Relaxed structures: TiCd

The amount of Pb in TiCd was varied, by putting it in place of one Cd atom in cells of 36, 16 and 8 atoms. In each cell the atoms and the lattice relaxed.

TiCd (P4/nmm), relaxed in r2SCAN+rVV10 (VASP):
{"group": "P4/nmm", "origin": 2, "cell": {"a": 2.88, "c": 8.93}, "sites": [["Cd", "2c", 0.25, 0.25, 0.8676], ["Ti", "2c", 0.25, 0.25, 0.3903]]}

Pb substituting for Cd in TiCd (P4/nmm), 5.56% Pb, relaxed in PBEsol (VASP):
{"group": "P4mm", "cell": {"a": 8.618, "c": 8.91}, "sites": [["Cd", "1b", 0.5, 0.5, 0.1328], ["Cd", "4d", 0.1687, 0.1687, 0.1384], ["Cd", "4d", 0.3336, 0.3336, 0.8665], ["Cd", "4e", 0, 0.3383, 0.8655], ["Cd", "4f", 0.1669, 0.5, 0.1331], ["Pb", "1a", 0, 0, 0.8621], ["Ti", "1a", 0, 0, 0.3928], ["Ti", "1b", 0.5, 0.5, 0.6083], ["Ti", "4d", 0.1695, 0.1695, 0.6091], ["Ti", "4d", 0.3335, 0.3335, 0.3898], ["Ti", "4e", 0, 0.333, 0.3902], ["Ti", "4f", 0.1683, 0.5, 0.6084]]}

Pb substituting for Cd in TiCd (P4/nmm), 12.5% Pb, relaxed in PBEsol (VASP):
{"group": "I4mm", "cell": {"a": 5.806, "c": 17.698}, "sites": [["Cd", "2a", 0, 0, 0.1839], ["Cd", "4b", 0, 0.5, 0.1827], ["Cd", "8c", 0.2478, 0.2478, 0.3185], ["Pb", "2a", 0, 0, 0.6807], ["Ti", "2a", 0, 0, 0.4472], ["Ti", "2a", 0, 0, 0.9444], ["Ti", "4b", 0, 0.5, 0.4445], ["Ti", "8c", 0.2466, 0.2466, 0.0539]]}

Pb substituting for Cd in TiCd (P4/nmm), 25% Pb, relaxed in PBEsol (VASP):
8
Lattice="-2.9328 2.9328 0 -2.9328 -2.9328 0 2.9328 0 8.9317" pbc="T T T"
Cd -4.399 0 1.282
Cd -1.466 0 1.282
Ti -2.933 -1.466 3.504
Ti -2.933 1.466 3.501
Ti -1.466 0 5.388
Ti 1.466 0 5.388
Cd 0 -1.466 7.69
Pb 0 1.466 7.692

Pb substituting for Cd in TiCd (P4/nmm), 25% Pb, relaxed in r2SCAN+rVV10 (VASP):
8
Lattice="-2.9514 2.9514 0 -2.9514 -2.9514 0 2.9514 0 8.9841" pbc="T T T"
Cd -4.427 0 1.282
Cd -1.476 0 1.282
Ti -2.951 -1.476 3.525
Ti -2.951 1.476 3.523
Ti -1.476 0 5.423
Ti 1.476 0 5.423
Cd 0 -1.476 7.747
Pb 0 1.476 7.731

Pb substituting for Cd in TiCd (P4/nmm), 25% Pb, relaxed in PBE (CP2K):
8
Lattice="-2.9874 2.9874 0 -2.9874 -2.9874 0 2.9874 0 9.1864" pbc="T T T"
Cd -4.481 0 1.364
Cd -1.494 0 1.364
Ti -2.987 -1.494 3.627
Ti -2.987 1.494 3.625
Ti -1.494 0 5.511
Ti 1.494 0 5.511
Cd 0 -1.494 7.824
Pb 0 1.494 7.92
